Crystal record: Sr2AuZn3 (Imm2)

This crystal was modelled from Ca2AuZn3 (Cm) by replacing Ca by Sr.

Method
VASP relaxed the cell in r2SCAN, with PBE PAW potentials (Zn, Sr_sv, Au), a 450 eV cutoff, Gaussian smearing of 0.1 eV. A copy was also relaxed with PBEsol (VASP) and the machine-learned potential MACE-MPA-0.

Computing times, on virtual CPUs of a shared Intel Xeon server
Method | k-points | One run
r2SCAN (VASP) | 10×10×10 | not given
r2SCAN (GPAW) | 10×10×10 | 22 min on 8 CPUs
PBEsol (VASP) | 10×10×10 | not given
MS-PBEl (VASP) | 10×10×10 | not given
MACE-MPA-0 | n/a | under 1 s on 1 CPU
One run is the wall time to compute the 6-atom cell from scratch, at fixed geometry with those k-points, plus any analysis of its bands, orbitals and charges, which differs between methods.

The density of states is a broadened average over interpolated bands, and can be 20% or more from the value at the Fermi level itself.

Properties
Method | Formation energy (eV/atom) | Volume per atom (Å³) | Bulk modulus (GPa) | Density of states at E_F (states/eV per atom)
r2SCAN | −0.430 | 25.01 | n/a | 0.63
PBEsol | −0.368 | 24.13 | n/a | 0.64
MACE-MPA-0 | −0.413 | 25.68 | 35 | n/a

It has no band gap in r2SCAN.

Stability
At 0 K, MACE-MPA-0 finds no imaginary vibration in a supercell of 48 atoms.

Structure
The crystal is orthorhombic (Imm2). Its primitive cell in fractional coordinates:
a, b, c = 6.197, 6.197, 6.197 Å; α, β, γ = 137.13°, 93.23°, 102.17°
Sr 0.9512 0.9528 0.9984
Sr 0.4448 0.9528 0.4919
Zn 0.8661 0.6209 0.2452
Zn 0.5366 0.2915 0.2452
Zn 0.0247 0.2795 0.7452
Au 0.3646 0.6195 0.7452